Crystal record: CsAgO (Cmcm)

CsAgO was built from CsCuO (Cmcm) by replacing Cu by Ag.

How was it computed?
The geometry is from PBEsol (VASP, 520 eV cutoff) under symmetry constraints. Single-point runs followed with the hybrid HSE06 (VASP) and rSCAN (VASP). Values from the machine-learned potential MACE-MPA-0+D3(BJ) follow a separate relaxation.

Computing times, on virtual CPUs of a shared server
Method | k-points | One run
PBEsol (VASP) | 5×5×5 | 1.8 min on 1 CPU
rSCAN (VASP) | 5×5×5 | 5.4 min on 2 CPUs
HSE06 (VASP) | 3×3×3 | 86 s on 8 CPUs
MACE-MPA-0+D3(BJ) | n/a | under 1 s on 1 CPU
One run is the wall time to compute the 6-atom cell from scratch, at fixed geometry with those k-points, plus any analysis of its bands, orbitals and charges, which differs between methods.

The HSE06 k-mesh misses a band edge, which was reached by a step of 0.10 eV along the PBEsol bands. In rSCAN, the conduction edge lies off the points of symmetry and was only roughly located, which at times puts the electron mass 10% or more off.

Where are the atoms?
Orthorhombic, Cmcm (No. 63), with a = 5.713 Å, b = 11.112 Å, c = 5.511 Å
O 4c (0, 0.6348, 1/4)
Ag 4b (0, 1/2, 0)
Cs 4c (0, 0.2004, 1/4)

What does the calculation predict?
Property | Method and value
Band gap (eV) | PBEsol gives 1.43, HSE06 gives 2.45, rSCAN gives 1.61
Formation energy (eV/atom) | PBEsol gives −0.789, MACE-MPA-0+D3(BJ) gives −0.820
Volume per atom (Å³) | PBEsol gives 29.15, MACE-MPA-0+D3(BJ) gives 29.49
Bulk modulus (GPa) | PBEsol gives 22, MACE-MPA-0+D3(BJ) gives 24
Harmonic-mean electron mass (m_e) | rSCAN gives 0.868
Harmonic-mean hole mass (m_e) | PBEsol gives 0.65, rSCAN gives 0.70
Mean electronic permittivity | PBEsol gives 3.78
Shear modulus (GPa) | PBEsol gives 4, MACE-MPA-0+D3(BJ) gives 7
Debye temperature from elasticity (K) | PBEsol gives 102, MACE-MPA-0+D3(BJ) gives 131

In PBEsol the valence edge is mainly Ag d and O p.

What has been measured?
A sample of this composition has been made, with a cell that fits I4/mmm (quoted by Crystallography Open Database entry 1509282, 1990).

What is known of its stability?
At 0 K, PBEsol finds a vibration that is very soft or unstable.